Trigonal Ba2NiOsO6 from first principles

The starting structure is Materials Project mp-504568.

VASP relaxed the atoms and the lattice in PBE+U, with PBE PAW potentials (O, Ni_pv, Ba_sv_GW, Os), a 520 eV cutoff, Gaussian smearing of 0.05 eV, U = 6.2 eV on Ni d and 5×5×2 k-points along the computed cell's own vectors. r2SCAN was run once at that geometry, with no U, from the same starting spins. The spins are collinear and spin–orbit coupling is left out, so no moment has an orbital part. An atom's moment is the part within a sphere round it, so the atoms' moments needn't add up to the cell's. In a test, such moments on V to Ni lay typically 0.2 to 0.4 μB from measured ordered moments. In a test, a search of spin orders like the one below ended with antiparallel spins for three in four known antiferromagnets, and with parallel ones for seven in eight ferromagnets.

Computing times, on virtual CPUs of a shared Intel Xeon server
Method | k-points | Work | Runs | Total CPU time
PBE+U (VASP) | 5×5×2 | 1 cell of 30 atoms, relaxed | 10 | 40 h
r2SCAN (VASP) | 5×5×2 | 1 cell of 30 atoms, fixed geometry | 1 | 7.5 h
A total includes any relaxation, mostly from another method's geometry, and further runs for band edges, spin states, other properties or references, whose cells and meshes can differ.

In a metal, r2SCAN tends to overstate moments. The PBE+U formation energy is against the pure elements, each relaxed by the same method but with no U on Ni. It includes the fitted corrections of Wang et al. (2021) that the Materials Project uses: −0.687 eV for each O and −2.541 eV for each Ni. In a test on known compounds, such values lay typically 0.05 eV per atom from measured enthalpies, and over 0.18 in one case of ten. It doesn't show whether the crystal is stable against other compounds.

The crystal is trigonal (P-3m1). Its 30-atom cell in JSON:
{"lattice_angstrom": [[5.0133, -2.8944, 0.0049], [5.0133, 2.8944, 0.0049], [-0.014, 0.0, 14.231]], "species": ["O", "O", "O", "O", "O", "O", "O", "O", "O", "O", "O", "O", "O", "O", "O", "O", "O", "O", "Ni", "Ni", "Ni", "Ba", "Ba", "Ba", "Ba", "Ba", "Ba", "Os", "Os", "Os"], "fractional": [[0.5129, 0.9741, 0.7447], [0.5129, 0.5129, 0.7447], [0.9741, 0.5129, 0.7447], [0.0259, 0.4871, 0.2553], [0.4871, 0.4871, 0.2553], [0.4871, 0.0259, 0.2553], [0.8282, 0.3435, 0.5834], [0.8282, 0.8282, 0.5834], [0.3435, 0.8282, 0.5834], [0.6565, 0.1718, 0.4166], [0.1718, 0.1718, 0.4166], [0.1718, 0.6565, 0.4166], [0.8413, 0.3173, 0.9218], [0.8413, 0.8413, 0.9218], [0.3173, 0.8413, 0.9218], [0.6827, 0.1587, 0.0782], [0.1587, 0.1587, 0.0782], [0.1587, 0.6827, 0.0782], [0.0, 0.0, 0.5], [0.3333, 0.3333, 0.1526], [0.6667, 0.6667, 0.8474], [0.0, 0.0, 0.7488], [0.0, 0.0, 0.2512], [0.3333, 0.3333, 0.5904], [0.6667, 0.6667, 0.4096], [0.3333, 0.3333, 0.903], [0.6667, 0.6667, 0.097], [0.0, 0.0, 0.0], [0.3333, 0.3333, 0.3415], [0.6667, 0.6667, 0.6585]]}

Spin moments in μB, in the same order of atoms:
PBE+U: 0.10 0.10 0.10 0.10 0.10 0.10 0.12 0.12 0.12 0.12 0.12 0.12 0.10 0.10 0.10 0.10 0.10 0.10 1.82 1.79 1.79 0.01 0.01 0.01 0.01 0.01 0.01 1.27 1.35 1.35
r2SCAN: 0.13 0.13 0.13 0.13 0.13 0.13 0.14 0.14 0.14 0.14 0.14 0.14 0.10 0.10 0.10 0.10 0.10 0.10 1.74 1.66 1.66 0.00 0.00 0.01 0.01 0.00 0.00 1.33 1.48 1.48

Property | Method and value
Net spin moment of the 30-atom cell | PBE+U gives 12.00 μB, r2SCAN gives 12.00 μB
Formation energy | PBE+U gives −2.231 eV/atom
Volume | PBE+U gives 13.77 Å³ per atom

In PBE+U the state given has parallel spins, and no gap or one of under 0.1 eV. Its spins started with sizes of 1 μB on Ni and 1 μB on Os. The crystal was first relaxed from a start with parallel spins, and two other patterns of signs were then tried at that geometry. The first state is the one given. The nearest other had antiparallel spins that don't cancel, with a net moment of 8.00 μB for this cell, and lay 13 meV per atom of Ni or Os above it. An order that wasn't tried may lie lower. The relaxation kept the symmetry of the atoms and their starting spins. Any distortions of under 0.02 Å were then averaged out. The crystal started in the space group C2/m and ended in P-3m1.

The measured lattice constant a is 5.735 Å (Crystallography Open Database entry 1528935, 1980), while PBE+U gives 5.789 Å. The measured lattice constant c is 14.076 Å (Crystallography Open Database entry 1528935, 1980), while PBE+U gives 14.231 Å. The measured saturation moment per atom is 0.071 μB at 5 K (Tran et al., 2023; it includes the orbital moment), while PBE+U gives 0.40 μB. The measured ordered moment of Ni is 1.47 μB at 5 K (Tran et al., 2023; it includes the orbital moment), while PBE+U gives 1.82 μB. The measured ordered moment of Os is 0.34 μB at 5 K (Tran et al., 2023; it includes the orbital moment).